CaInAlCl5F (P1)

CaInAlCl5F was derived from CaInAlF6 (P312) by replacing 83.3% of the F by Cl in an ordered pattern.

Our DFT code relaxed the cell in r2SCAN, with our DFT code's soft PAW datasets, plane waves to 500 eV, Gaussian smearing of 0.02 eV. A copy was also relaxed with the hybrid HSE06 (VASP) and PBEsol (our DFT code).

Computing times, on virtual CPUs of a shared AMD EPYC server
Method | k-points | One run
r2SCAN (our DFT code) | 6×6×5 | 2.4 min on 1 CPU
PBEsol (our DFT code) | 6×6×5 | 1.7 min on 1 CPU
HSE06 (VASP) | 3×3×3 | not given
One run is the wall time to compute the 9-atom cell from scratch, at fixed geometry with those k-points, plus any analysis of its bands, orbitals and charges, which differs between methods. Semilocal runs correct the energies, forces and stresses of HSE06 (VASP) for a coarse k-mesh, and a single run's time leaves them out.

The HSE06 k-mesh is coarse, which can put its gap about 0.05 eV off.

data_CaInAlCl5F
_symmetry_space_group_name_H-M 'P1'
_symmetry_Int_Tables_number 1
_cell_length_a 6.349
_cell_length_b 6.351
_cell_length_c 6.532
_cell_angle_alpha 91.93
_cell_angle_beta 94.74
_cell_angle_gamma 116.16
loop_
_atom_site_label
_atom_site_fract_x
_atom_site_fract_y
_atom_site_fract_z
Cl1 0.0134 0.6362 0.774
Cl2 0.3582 0.3681 0.837
Cl3 0.5975 0.9409 0.7989
Cl4 0.6689 0.7592 0.2515
Cl5 0.0956 0.4091 0.2317
F1 0.2941 0.9062 0.1382
Al1 0.3379 0.6807 0.0114
Ca1 0.012 0.0025 0.0057
In1 0.6223 0.2971 0.4515

At 0 K, r2SCAN finds no imaginary vibration at the zone centre. Its r2SCAN energy of mixing from CaInAlF6 and CaInAlCl6 in the P312 structure is −14 meV/atom.

Property | r2SCAN | HSE06 | PBEsol
Band gap (eV) | 4.27 | 4.95 | 3.78
Formation energy (eV/atom) | −2.174 | −2.032 | −1.962
Volume per atom (Å³) | 26.10 | 27.24 | 25.42
Bulk modulus (GPa) | n/a | n/a | 16

In r2SCAN the gap is nearly direct; the valence edge is mainly In s and Cl p; the conduction edge is mainly In p. Local-orbital LDA in the program CP2K disagrees on the volume per atom, giving 23.39 Å³.